Relaxed structures: PtPd5As

In PtPd5As, a fraction x of the As atoms was replaced by P. Every composition used one cell of 14 atoms with 2 of these sites, and the atoms and the lattice relaxed.

Pt2Pd10AsP (I4/mmm), relaxed in PBEsol (VASP):
{"group": "I4/mmm", "cell": {"a": 5.527, "c": 13.751}, "sites": [["As", "2b", 0, 0, 0.5], ["P", "2a", 0, 0, 0], ["Pd", "4e", 0, 0, 0.2526], ["Pd", "16m", 0.2454, 0.2454, 0.104], ["Pt", "4d", 0, 0.5, 0.25]]}

PtPd5P (P4/mmm), relaxed in r2SCAN (VASP):
{"group": "P4/mmm", "cell": {"a": 3.901, "c": 6.931}, "sites": [["P", "1b", 0, 0, 0.5], ["Pd", "1a", 0, 0, 0], ["Pd", "4i", 0, 0.5, 0.2982], ["Pt", "1c", 0.5, 0.5, 0]]}

PtPd5P (P4/mmm), relaxed in PBEsol (VASP):
{"group": "P4/mmm", "cell": {"a": 3.874, "c": 6.851}, "sites": [["P", "1b", 0, 0, 0.5], ["Pd", "1a", 0, 0, 0], ["Pd", "4i", 0, 0.5, 0.297], ["Pt", "1c", 0.5, 0.5, 0]]}
